Computed properties of YScB2N4 (P2/m)

This crystal was derived from YScAl2N4 (P2/m; itself made from ScN by substitution) by replacing Al by B.

LDA: plane-wave DFT (VASP), gave the structure
PET-OMat-S: machine-learned potential, relaxed for itself

Computing times, on virtual CPUs of a shared server
Method | k-points | One run
LDA (VASP) | 8×12×8 | 5.2 min on 1 CPU
PET-OMat-S | n/a | under 1 s on 1 CPU
One run is the wall time to compute the 8-atom cell from scratch, at fixed geometry with those k-points, plus any analysis of its bands, orbitals and charges, which differs between methods.

The cell's proportions changed by 40% as it relaxed. A machine-learned potential finds that this structure, once disturbed, distorts and gains at least 987 meV per atom. The density of states is a broadened average over interpolated bands, and can be 20% or more from the value at the Fermi level itself.

data_YScB2N4
_symmetry_space_group_name_H-M 'P2/m'
_symmetry_Int_Tables_number 10
_cell_length_a 5.573
_cell_length_b 2.648
_cell_length_c 5.688
_cell_angle_alpha 90
_cell_angle_beta 114.1
_cell_angle_gamma 90
loop_
_atom_site_label
_atom_site_fract_x
_atom_site_fract_y
_atom_site_fract_z
N1 0.1485 0 0.4278
N2 0.322 0.5 0.0393
B1 0.5 0 0
B2 0 0.5 0.5
Sc1 0 0 0
Y1 0.5 0.5 0.5

Property | Method and value
Formation energy (eV/atom) | LDA gives −0.647, PET-OMat-S gives −0.357
Volume per atom (Å³) | LDA gives 9.58, PET-OMat-S gives 10.15
Density of states at E_F (states/eV per atom) | LDA gives 0.11

It has no band gap in LDA, and the states at the Fermi level are mainly N p and Y d.

At 0 K, PET-OMat-S finds it unstable, with imaginary vibration at the zone centre (down to 554i cm⁻¹).